Relaxed structures: BaS2

In BaS2, a fraction x of the S atoms was replaced by Se. Every composition used one cell of 6 atoms with 4 of these sites, and the atoms and the lattice relaxed.

BaS2 (C2/c), relaxed in LDA (GPAW):
{"group": "C2/c", "cell": {"a": 9.002, "b": 4.661, "c": 8.901, "beta": 117.68}, "sites": [["Ba", "4e", 0, 0.14, 0.75], ["S", "8f", 0.1583, 0.3577, 0.5217]]}

BaS2 (C2/c), relaxed in PBE+D3 (CP2K):
{"group": "C2/c", "cell": {"a": 9.268, "b": 4.773, "c": 8.995, "beta": 117.44}, "sites": [["Ba", "4e", 0, 0.1373, 0.75], ["S", "8f", 0.1613, 0.3583, 0.5215]]}

BaSeS (Cc), relaxed in PBE (VASP):
{"group": "Cc", "cell": {"a": 9.522, "b": 4.912, "c": 9.283, "beta": 117.82}, "sites": [["Ba", "4a", 0.4998, 0.3655, 0.2508], ["S", "4a", 0.3423, 0.131, 0.4764], ["Se", "4a", 0.158, 0.3615, 0.5227]]}

BaSeS (Cc), relaxed in PBE+D3 (CP2K):
{"group": "Cc", "cell": {"a": 9.463, "b": 4.869, "c": 9.165, "beta": 117.14}, "sites": [["Ba", "4a", 0.4998, 0.3698, 0.251], ["S", "4a", 0.3421, 0.1288, 0.4755], ["Se", "4a", 0.1581, 0.3659, 0.5235]]}

BaSe2 (C2/c), relaxed in PBE (VASP):
{"group": "C2/c", "cell": {"a": 9.766, "b": 4.994, "c": 9.432, "beta": 117.68}, "sites": [["Ba", "4e", 0, 0.1269, 0.75], ["Se", "8f", 0.1558, 0.3741, 0.5266]]}

BaSe2 (C2/c), relaxed in LDA (GPAW):
{"group": "C2/c", "cell": {"a": 9.475, "b": 4.811, "c": 9.12, "beta": 116.56}, "sites": [["Ba", "4e", 0, 0.1195, 0.75], ["Se", "8f", 0.1544, 0.3809, 0.5274]]}

BaSe2 (C2/c), relaxed in PBE+D3 (CP2K):
{"group": "C2/c", "cell": {"a": 9.711, "b": 4.939, "c": 9.29, "beta": 117.04}, "sites": [["Ba", "4e", 0, 0.1224, 0.75], ["Se", "8f", 0.156, 0.3776, 0.5276]]}
